Trigonal CuB2GeO6 from first principles

CuB2GeO6 was built from CdB2GeO6 (R-3) by replacing Cd by Cu.

The geometry is from r2SCAN (VASP, 520 eV cutoff) under symmetry constraints. Values from the machine-learned potential MACE-MPA-0 follow a separate relaxation.

Computing times, on virtual CPUs of a shared Intel Xeon server
Method | k-points | One run
r2SCAN (VASP) | 8×8×8 | not given
r2SCAN (GPAW) | 8×8×8 | 14 min on 8 CPUs
HSE06 (VASP) | 5×5×5 | not given
MACE-MPA-0 | n/a | under 1 s on 1 CPU
PBEsol+DMFT (w2dynamics) | 10×10×10 | not given
One run is the wall time to compute the 10-atom cell from scratch, at fixed geometry with those k-points, plus any analysis of its bands, orbitals and charges, which differs between methods. DMFT's k-points and times are for primitive cells, which can have fewer atoms, and one run covers its bands and all the iterations of its loop.

A machine-learned potential finds that this structure, once disturbed, distorts and gains at least 18 meV per atom. r2SCAN often misses the gap of magnetic compounds like this one. The density of states is a broadened average over interpolated bands, and can be 20% or more from the value at the Fermi level itself. The spins were started parallel, and another order may lie lower.

{"space_group": "R-3 (No. 148, hexagonal axes)", "abc_angstrom": [4.583, 4.583, 14.33], "angles": [90, 90, 120], "sites": [["B", "6c", 0, 0, 0.2432], ["O", "18f", 0.0225, 0.3112, 0.2444], ["Ge", "3b", 0, 0, 0.5], ["Cu", "3a", 0, 0, 0]]}

Formation energy (eV/atom): r2SCAN gives −1.948, MACE-MPA-0 gives −1.895
Spin moment per atom (μB): r2SCAN gives 0.10
Volume per atom (Å³): r2SCAN gives 8.69, MACE-MPA-0 gives 9.03
Density of states at E_F (states/eV per atom): r2SCAN gives 0.49

It has no band gap in r2SCAN, and the states at the Fermi level are mainly Cu d. Dynamical mean-field theory (PBEsol+DMFT in w2dynamics; U = 9.4 eV and J = 0.98 eV on Cu d; a static U of 8 eV on O p) describes the paramagnet at 600 K. Such results depend on U and J, and a gap is typically 0.6 eV off. The paramagnet is an insulator, whose states are 52% Cu d just below the gap and 91% just above. It has a gap of about 4.5 eV and unscreened d moments of up to 0.9 μB.

At 0 K, MACE-MPA-0 finds it unstable against strain.